Relaxed structures: GePtS2Se2

Biaxial strain was applied to GePtS2Se2 in the (0001) plane. Positive strain is tensile. Indices refer to the conventional cell of the ordered crystal (P3m1). The atoms and the rest of the lattice relaxed, so that the only stress is the imposed one.

GePtS2Se2 (P3m1), -3% biaxial strain in the (0001) plane, relaxed in PBE+D3(BJ) (GPAW):
{"group": "P3m1", "cell": {"a": 3.483, "c": 22.605}, "sites": [["Ge", "1b", "1/3", "2/3", 0.8182], ["Ge", "1c", "2/3", "1/3", 0.5617], ["Pt", "1b", "1/3", "2/3", 0.3151], ["Pt", "1c", "2/3", "1/3", 0.0599], ["S", "1a", 0, 0, 0.0029], ["S", "1b", "1/3", "2/3", 0.6228], ["S", "1c", "2/3", "1/3", 0.3717], ["S", "1c", "2/3", "1/3", 0.8792], ["Se", "1a", 0, 0, 0.2507], ["Se", "1a", 0, 0, 0.4939], ["Se", "1a", 0, 0, 0.7501], ["Se", "1b", "1/3", "2/3", 0.1237]]}

GePtS2Se2 (P3m1), -1.5% biaxial strain in the (0001) plane, relaxed in PBE+D3(BJ) (GPAW):
{"group": "P3m1", "cell": {"a": 3.536, "c": 22.053}, "sites": [["Ge", "1b", "1/3", "2/3", 0.8175], ["Ge", "1c", "2/3", "1/3", 0.5602], ["Pt", "1b", "1/3", "2/3", 0.3161], ["Pt", "1c", "2/3", "1/3", 0.0612], ["S", "1a", 0, 0, 0.0041], ["S", "1b", "1/3", "2/3", 0.622], ["S", "1c", "2/3", "1/3", 0.3727], ["S", "1c", "2/3", "1/3", 0.8795], ["Se", "1a", 0, 0, 0.2518], ["Se", "1a", 0, 0, 0.4913], ["Se", "1a", 0, 0, 0.7487], ["Se", "1b", "1/3", "2/3", 0.1249]]}

GePtS2Se2 (P3m1), +1.5% biaxial strain in the (0001) plane, relaxed in PBE+D3(BJ) (GPAW):
{"group": "P3m1", "cell": {"a": 3.644, "c": 21.141}, "sites": [["Ge", "1b", "1/3", "2/3", 0.8167], ["Ge", "1c", "2/3", "1/3", 0.5598], ["Pt", "1b", "1/3", "2/3", 0.3162], ["Pt", "1c", "2/3", "1/3", 0.0627], ["S", "1a", 0, 0, 0.0057], ["S", "1b", "1/3", "2/3", 0.6227], ["S", "1c", "2/3", "1/3", 0.3727], ["S", "1c", "2/3", "1/3", 0.8799], ["Se", "1a", 0, 0, 0.2524], ["Se", "1a", 0, 0, 0.4891], ["Se", "1a", 0, 0, 0.7462], ["Se", "1b", "1/3", "2/3", 0.1257]]}

GePtS2Se2 (P3m1), +3% biaxial strain in the (0001) plane, relaxed in PBE+D3(BJ) (GPAW):
{"group": "P3m1", "cell": {"a": 3.698, "c": 20.738}, "sites": [["Ge", "1b", "1/3", "2/3", 0.8163], ["Ge", "1c", "2/3", "1/3", 0.5605], ["Pt", "1b", "1/3", "2/3", 0.3159], ["Pt", "1c", "2/3", "1/3", 0.0628], ["S", "1a", 0, 0, 0.006], ["S", "1b", "1/3", "2/3", 0.6239], ["S", "1c", "2/3", "1/3", 0.3723], ["S", "1c", "2/3", "1/3", 0.8799], ["Se", "1a", 0, 0, 0.2526], ["Se", "1a", 0, 0, 0.4892], ["Se", "1a", 0, 0, 0.7451], ["Se", "1b", "1/3", "2/3", 0.1255]]}

GePtS2Se2 (P3m1), +3% biaxial strain in the (0001) plane, other dimensions held, relaxed in PBE+D3(BJ) (GPAW):
{"group": "P3m1", "cell": {"a": 3.698, "c": 21.567}, "sites": [["Ge", "1b", "1/3", "2/3", 0.8164], ["Ge", "1c", "2/3", "1/3", 0.5586], ["Pt", "1b", "1/3", "2/3", 0.3156], ["Pt", "1c", "2/3", "1/3", 0.0644], ["S", "1a", 0, 0, 0.0094], ["S", "1b", "1/3", "2/3", 0.6201], ["S", "1c", "2/3", "1/3", 0.3701], ["S", "1c", "2/3", "1/3", 0.8782], ["Se", "1a", 0, 0, 0.2545], ["Se", "1a", 0, 0, 0.4898], ["Se", "1a", 0, 0, 0.7479], ["Se", "1b", "1/3", "2/3", 0.1249]]}
